Computed properties of Zn5STe4 (R-3m)

Zn5STe4 was derived from Pb5STe4 (R-3m) by replacing Pb by Zn.

How was it computed?
Structure relaxed by r2SCAN in the program VASP. Relaxed separately: PBEsol (VASP) and MS2 (VASP).

Computing times, on virtual CPUs of a shared Intel Xeon server
Method | k-points | One run
r2SCAN (VASP) | 9×9×9 | 4.1 min on 16 CPUs
PBEsol (VASP) | 9×9×9 | 2.7 min on 4 CPUs
MS2 (VASP) | 9×9×9 | 18 min on 16 CPUs
HSE06 (VASP) | 5×5×5 | 69 min on 16 CPUs
One run is the wall time to compute the 10-atom cell from scratch, at fixed geometry with those k-points, plus any analysis of its bands, orbitals and charges, which differs between methods.

A machine-learned potential finds that this structure, once disturbed, distorts and gains at least 139 meV per atom. The formation energy's elemental references include the S8 molecule. Optical values are for the mean permittivity over polarisations, from direct transitions, broadened by 0.1 eV or more, and lack excitons, local fields and phonons. They have a k-mesh of their own (12×12×12), which can leave them a few per cent off. Free electrons have Gaussian fillings of 0.2 eV here, and an assumed damping of 0.1 eV. In tests on known metals, the reflectance of orange or red light was typically 5 points off, but up to 30 in coloured ones such as copper and gold. In tests on known crystals, the index and extinction at 193 nm were typically 0.1 off, and at times 0.6. The density of states is a broadened average over interpolated bands, and can be 20% or more from the value at the Fermi level itself.

Where are the atoms?
The crystal is trigonal, R-3m (No. 166, hexagonal axes), with a = 3.932 Å, c = 49.260 Å. Its sites are S 3b (0, 0, 1/2); Te 6c (0, 0, 0.1036), 6c (0, 0, 0.2988); Zn 3a (0, 0, 0), 6c (0, 0, 0.1942), 6c (0, 0, 0.4030).

What does the calculation predict?
Property | r2SCAN | PBEsol | MS2
Formation energy (eV/atom) | −0.272 | −0.205 | −0.184
Volume per atom (Å³) | 21.99 | 21.26 | 21.22
Reflectance at 589 nm (%) | 33.8 | 39.0 | n/a
Refractive index at 589 nm | 3.63 | 4.07 | n/a
Extinction coefficient at 193 nm | 1.93 | 2.17 | n/a
Density of states at E_F (states/eV per atom) | 0.33 | 0.36 | 0.34

It has no band gap in r2SCAN, and the states at the Fermi level are mainly Te p. With 12×12×12 k-points in place of 9×9×9, r2SCAN gives a density of states at E_F of 0.37 states/eV per atom.